Relaxed structures: BaPb3

Films of BaPb3 with (0001) faces were cut to different thicknesses. Each has the bulk's composition, and bare surfaces. The in-plane lattice was held at the bulk's, and all atoms relaxed.

BaPb3 (R-3m), relaxed in PBEsol (Quantum ESPRESSO):
{"group": "R-3m", "cell": {"a": 7.277, "c": 25.477}, "sites": [["Ba", "3a", 0, 0, 0], ["Ba", "6c", 0, 0, 0.2169], ["Pb", "9e", 0, 0.5, 0], ["Pb", "18h", 0.0401, 0.5201, 0.2233]]}

The (0001) surface of BaPb3 (R-3m), 5.7 Å film, relaxed in PBEsol (Quantum ESPRESSO):
8
Lattice="7.277 0 0 -3.6385 6.302 0 0 0 15.9171" pbc="T T F"
Ba 3.638 2.101 6.195
Pb 0 2.185 6.728
Pb -1.746 5.209 6.728
Pb 1.746 5.209 6.728
Pb -1.746 3.193 9.189
Pb 1.746 3.193 9.189
Pb 0 6.217 9.189
Ba 0 0 9.722

The (0001) surface of BaPb3 (R-3m), 14.3 Å film, relaxed in PBEsol (Quantum ESPRESSO):
20
Lattice="7.277 0 0 -3.6385 6.302 0 0 0 24.5023" pbc="T T F"
Ba 3.638 2.101 6.666
Pb 0 2.35 6.707
Pb -1.603 5.127 6.707
Pb 1.603 5.127 6.707
Ba 0 0 9.426
Pb -1.65 3.249 9.43
Pb 1.65 3.249 9.43
Pb 0 6.107 9.43
Pb 0 2.101 12.251
Ba 3.638 2.101 12.251
Pb -1.819 5.252 12.251
Pb 1.819 5.252 12.251
Pb 1.65 0.953 15.072
Pb 5.627 0.953 15.072
Ba 0 4.201 15.077
Pb 3.638 4.397 15.072
Pb 0 1.851 17.795
Ba 3.638 2.101 17.837
Pb -2.035 5.376 17.795
Pb 2.035 5.376 17.795

The (0001) surface of BaPb3 (R-3m), 22.9 Å film, relaxed in PBEsol (Quantum ESPRESSO):
32
Lattice="7.277 0 0 -3.6385 6.302 0 0 0 33.0875" pbc="T T F"
Ba 3.638 2.101 6.69
Pb 0 2.337 6.757
Pb -1.614 5.133 6.757
Pb 1.614 5.133 6.757
Pb -1.645 3.252 9.442
Pb 1.645 3.252 9.442
Pb 0 6.1 9.442
Ba 0 0 9.526
Ba 3.638 2.101 12.273
Pb 0 2.192 12.357
Pb -1.74 5.206 12.357
Pb 1.74 5.206 12.357
Pb 1.6 0.924 15.083
Pb 5.677 0.924 15.083
Pb 3.638 4.454 15.083
Ba 0 4.201 15.302
Ba 3.638 2.101 17.785
Pb 0 1.848 18.004
Pb -2.038 5.378 18.004
Pb 2.038 5.378 18.004
Pb 1.898 1.096 20.731
Pb 5.379 1.096 20.731
Pb 3.638 4.11 20.731
Ba 0 4.201 20.815
Ba 0 0 23.562
Pb 3.638 0.202 23.646
Pb 1.994 3.05 23.646
Pb 5.283 3.05 23.646
Pb 2.024 1.169 26.331
Pb 5.253 1.169 26.331
Pb 3.638 3.965 26.331
Ba 0 4.201 26.397
